Relaxed structures: GaAlNAs

One point defect at a time was put into GaAlNAs: Ga-on-Al antisite (4-fold site); As-on-Al antisite (1-fold site); Ga vacancy (4-fold site). The perfect cell has 32 atoms. Its lattice was held, and the atoms relaxed.

GaAlNAs (P3m1), relaxed in PBE (VASP):
{"group": "P3m1", "cell": {"a": 3.605, "c": 12.016}, "sites": [["Al", "1b", "1/3", "2/3", 0.4988], ["Al", "1b", "1/3", "2/3", 0.9966], ["As", "1b", "1/3", "2/3", 0.2937], ["As", "1c", "2/3", "1/3", 0.5883], ["Ga", "1c", "2/3", "1/3", 0.2008], ["Ga", "1c", "2/3", "1/3", 0.796], ["N", "1b", "1/3", "2/3", 0.8396], ["N", "1c", "2/3", "1/3", 0.0361]]}

A neutral Ga-on-Al antisite (4-fold site) in GaAlNAs (P3m1), 32-atom cell, relaxed in PBE (VASP):
{"group": "P3m1", "cell": {"a": 7.21, "c": 12.016}, "sites": [["Al", "1a", 0, 0, 0.0034], ["Al", "3d", 0.0001, 0.5, 0.0033], ["Al", "3d", 0.5009, 0.0017, 0.5023], ["As", "1a", 0, 0, 0.7053], ["As", "1c", "2/3", "1/3", 0.4112], ["As", "3d", 0.0001, 0.5001, 0.7067], ["As", "3d", 0.1684, 0.3369, 0.4119], ["Ga", "1a", 0, 0, 0.4996], ["Ga", "1c", "2/3", "1/3", 0.2031], ["Ga", "1c", "2/3", "1/3", 0.7994], ["Ga", "3d", 0.1661, 0.3323, 0.7991], ["Ga", "3d", 0.1665, 0.3331, 0.2038], ["N", "1a", 0, 0, 0.1605], ["N", "1c", "2/3", "1/3", 0.9639], ["N", "3d", 0.1666, 0.3332, 0.9638], ["N", "3d", 0.5001, 0.0001, 0.1603]]}

A neutral Ga vacancy (4-fold site) in GaAlNAs (P3m1), 32-atom cell, relaxed in PBE (VASP):
{"group": "P3m1", "cell": {"a": 7.21, "c": 12.016}, "sites": [["Al", "1b", "1/3", "2/3", 0.0006], ["Al", "1b", "1/3", "2/3", 0.4997], ["Al", "3d", 0.3214, 0.1607, 0.5097], ["Al", "3d", 0.3289, 0.1645, 0.0013], ["As", "1a", 0, 0, 0.3986], ["As", "1b", "1/3", "2/3", 0.703], ["As", "3d", 0.2712, 0.1356, 0.7154], ["As", "3d", 0.5039, 0.0078, 0.4134], ["Ga", "1a", 0, 0, 0.1734], ["Ga", "3d", 0.5037, 0.0073, 0.2021], ["Ga", "3d", 0.5046, 0.0092, 0.7955], ["N", "1a", 0, 0, 0.9957], ["N", "1b", "1/3", "2/3", 0.159], ["N", "3d", 0.0019, 0.501, 0.9602], ["N", "3d", 0.3477, 0.1739, 0.1593]]}
